Relaxed structures: Al3Ni2

In Al3Ni2, one Al atom in 18 (11-fold site) was replaced by Fe or As. All runs used one cell of 30 atoms, in which the atoms and the lattice relaxed.

Fe substituting for Al (11-fold site) in Al3Ni2 (P-3m1), 1 in 18, spin-polarized, relaxed in r2SCAN (VASP):
{"group": "P31m", "cell": {"a": 6.924, "c": 9.727}, "sites": [["Al", "1a", 0, 0, 0.1753], ["Al", "2b", "1/3", "2/3", 0.1757], ["Al", "2b", "1/3", "2/3", 0.6762], ["Al", "3c", 0, 0.3296, 0.8233], ["Al", "3c", 0, 0.3335, 0.3243], ["Al", "3c", 0, 0.6657, 0.9993], ["Al", "3c", 0, 0.6666, 0.5025], ["Fe", "1a", 0, 0, 0.6747], ["Ni", "1a", 0, 0, 0.4251], ["Ni", "1a", 0, 0, 0.9258], ["Ni", "2b", "1/3", "2/3", 0.4271], ["Ni", "2b", "1/3", "2/3", 0.9262], ["Ni", "3c", 0, 0.33, 0.5736], ["Ni", "3c", 0, 0.333, 0.0731]]}

Fe substituting for Al (11-fold site) in Al3Ni2 (P-3m1), 1 in 18, spin-polarized, relaxed in PBEsol (VASP):
{"group": "P31m", "cell": {"a": 6.92, "c": 9.712}, "sites": [["Al", "1a", 0, 0, 0.8243], ["Al", "2b", "1/3", "2/3", 0.3231], ["Al", "2b", "1/3", "2/3", 0.8242], ["Al", "3c", 0, 0.3331, 0.4946], ["Al", "3c", 0, 0.3349, 0.0012], ["Al", "3c", 0, 0.6662, 0.676], ["Al", "3c", 0, 0.6747, 0.1785], ["Fe", "1a", 0, 0, 0.3253], ["Ni", "1a", 0, 0, 0.0737], ["Ni", "1a", 0, 0, 0.574], ["Ni", "2b", "1/3", "2/3", 0.0738], ["Ni", "2b", "1/3", "2/3", 0.5725], ["Ni", "3c", 0, 0.6673, 0.9277], ["Ni", "3c", 0, 0.6707, 0.4271]]}

As substituting for Al (11-fold site) in Al3Ni2 (P-3m1), 1 in 18, relaxed in r2SCAN (VASP):
{"group": "P31m", "cell": {"a": 6.939, "c": 9.704}, "sites": [["Al", "1a", 0, 0, 0.1747], ["Al", "2b", "1/3", "2/3", 0.1759], ["Al", "2b", "1/3", "2/3", 0.6751], ["Al", "3c", 0, 0.3315, 0.3236], ["Al", "3c", 0, 0.3407, 0.8257], ["Al", "3c", 0, 0.6596, 0.4949], ["Al", "3c", 0, 0.667, 0.0034], ["As", "1a", 0, 0, 0.6779], ["Ni", "1a", 0, 0, 0.4285], ["Ni", "1a", 0, 0, 0.9236], ["Ni", "2b", "1/3", "2/3", 0.4266], ["Ni", "2b", "1/3", "2/3", 0.926], ["Ni", "3c", 0, 0.3256, 0.5754], ["Ni", "3c", 0, 0.3319, 0.0731]]}

As substituting for Al (11-fold site) in Al3Ni2 (P-3m1), 1 in 18, relaxed in PBEsol (VASP):
{"group": "P31m", "cell": {"a": 6.937, "c": 9.709}, "sites": [["Al", "1a", 0, 0, 0.1751], ["Al", "2b", "1/3", "2/3", 0.1762], ["Al", "2b", "1/3", "2/3", 0.6754], ["Al", "3c", 0, 0.3315, 0.3234], ["Al", "3c", 0, 0.3403, 0.8252], ["Al", "3c", 0, 0.6599, 0.4953], ["Al", "3c", 0, 0.6669, 0.0032], ["As", "1a", 0, 0, 0.6778], ["Ni", "1a", 0, 0, 0.4289], ["Ni", "1a", 0, 0, 0.924], ["Ni", "2b", "1/3", "2/3", 0.4269], ["Ni", "2b", "1/3", "2/3", 0.9265], ["Ni", "3c", 0, 0.3257, 0.5749], ["Ni", "3c", 0, 0.3319, 0.0727]]}
